Crystal record: ZnZr3 (Pmmn)

This crystal was modelled from MgZr3 (Pmmn) by replacing Mg by Zn.

Our DFT code relaxed the cell in r2SCAN, with our DFT code's soft PAW datasets, plane waves to 500 eV, Gaussian smearing of 0.1 eV. That geometry also served for the hybrid HSE06 (our DFT code). A copy was also relaxed with PBEsol (our DFT code) and the machine-learned potential SevenNet-l3i5.

Computing times, on virtual CPUs of a shared AMD EPYC server
Method | k-points | One run
r2SCAN (our DFT code) | 7×6×7 | 72 s on 1 CPU
PBEsol (our DFT code) | 7×6×7 | 45 s on 1 CPU
MS-PBEl (VASP) | 7×6×7 | not given
SCAN (VASP) | 7×6×7 | not given
HSE06 (our DFT code) | 6×5×6 | 71 s on 4 CPUs
SevenNet-l3i5 | n/a | under 1 s on 1 CPU
One run is the wall time to compute the 8-atom cell from scratch, at fixed geometry with those k-points, plus any analysis of its bands, orbitals and charges, which differs between methods.

HSE06 tends to make a metal's bands too wide and its moments too large, so a GGA is often nearer to measurement. The density of states is a broadened average over interpolated bands, and can be 20% or more from the value at the Fermi level itself.

The crystal is orthorhombic (Pmmn). Its primitive cell in extended XYZ format, in Å:
8
Lattice="5.0828 0 0 0 5.9968 0 0 0 5.4473" pbc="T T T"
Zn 2.541 2.998 0.898
Zn 0 0 4.549
Zr 2.541 0 0.741
Zr 0 2.998 4.707
Zr 2.541 4.507 3.561
Zr 0 4.488 1.886
Zr 2.541 1.49 3.561
Zr 0 1.508 1.886

At 0 K, PBEsol finds an imaginary vibration in a supercell of 64 atoms, which may only come from too few k-points.

Formation energy (eV/atom): r2SCAN gives −0.093, PBEsol gives −0.102, SevenNet-l3i5 gives −0.098
Volume per atom (Å³): r2SCAN gives 20.75, PBEsol gives 19.99, SevenNet-l3i5 gives 20.93
Density of states at E_F (states/eV per atom): r2SCAN gives 0.91, HSE06 gives 0.72, PBEsol gives 0.96

It has no band gap in r2SCAN, and the states at the Fermi level are mainly Zr d. It has none in HSE06 either.